Computed properties of BaSrTa2O6 (P4/mmm)

BaSrTa2O6 was derived from BaSrV2O6 (P4/mmm; itself made from SrVO3 by substitution) by replacing V by Ta.

How was it computed?
Structure relaxed by PBEsol in the program VASP. Relaxed separately: the machine-learned potential PET-OMat-S.

Computing times, on virtual CPUs of a shared server
Method | k-points | One run
PBEsol (VASP) | 9×9×4 | 3.1 min on 1 CPU
PET-OMat-S | n/a | under 1 s on 1 CPU
One run is the wall time to compute the 10-atom cell from scratch, at fixed geometry with those k-points, plus any analysis of its bands, orbitals and charges, which differs between methods.

The density of states is a broadened average over interpolated bands, and can be 20% or more from the value at the Fermi level itself.

What does the calculation predict?
Method | Formation energy (eV/atom) | Volume per atom (Å³) | Bulk modulus (GPa) | Density of states at E_F (states/eV per atom)
PBEsol | −2.986 | 13.31 | n/a | 0.24
PET-OMat-S | n/a | 13.74 | 178 | n/a

It has no band gap in PBEsol, and the states at the Fermi level are mainly Ta d.

What is known of its stability?
At 0 K, PET-OMat-S finds no imaginary vibration in a supercell of 40 atoms.

Where are the atoms?
Tetragonal, P4/mmm (No. 123), with a = 4.058 Å, c = 8.081 Å
O 4i (0, 1/2, 0.243), 1c (1/2, 1/2, 0), 1d (1/2, 1/2, 1/2)
Ta 2h (1/2, 1/2, 0.247)
Sr 1a (0, 0, 0)
Ba 1b (0, 0, 1/2)